Computed properties of HfZr2N3 (C2/m)

The starting structure is that of ZrN (Fm-3m), with 1/3 of the Zr replaced by Hf in one ordered arrangement.

Method
Structure relaxed by PBEsol in the program VASP. Relaxed separately: the machine-learned potential PET-OMAD-S.

Computing times, on virtual CPUs of a shared server
Method | k-points | One run
PBEsol (VASP) | 9×6×9 | 2.6 min on 12 CPUs
PET-OMAD-S | n/a | under 1 s on 1 CPU
One run is the wall time to compute the 12-atom cell from scratch, at fixed geometry with those k-points, plus any analysis of its bands, orbitals and charges, which differs between methods.

The density of states is a broadened average over interpolated bands, and can be 20% or more from the value at the Fermi level itself. The k-mesh alone can make changes of about 3% in the density of states, so its trend here is hardly resolved.

Structure
The crystal is monoclinic (C2/m). Its primitive cell in extended XYZ format, in Å:
12
Lattice="0 3.2034 0 -1.8494 0 5.239 6.4791 -1.6017 5.2412" pbc="T T T"
N 1.852 0 6.607
N 4.603 1.602 6.568
N 0.954 1.602 1.345
N 2.778 1.602 3.874
N 3.675 0 9.135
N 0.027 0 3.912
Zr 3.698 0 5.242
Zr 0 0 0
Zr 0.931 1.602 5.238
Zr -0.925 1.602 2.62
Hf 2.784 1.602 7.861
Hf 1.846 0 2.619

Properties
Method | Formation energy (eV/atom) | Volume per atom (Å³) | Bulk modulus (GPa) | Density of states within 0.4 eV of E_F (states/eV per atom)
PBEsol | −1.981 | 11.65 | n/a | 0.30
PET-OMAD-S | −1.970 | 11.64 | 250 | n/a

It has no band gap in PBEsol, and the states at the Fermi level are mainly Zr d and Hf d.

Stability
At 0 K, PET-OMAD-S finds no imaginary vibration in a supercell of 24 atoms.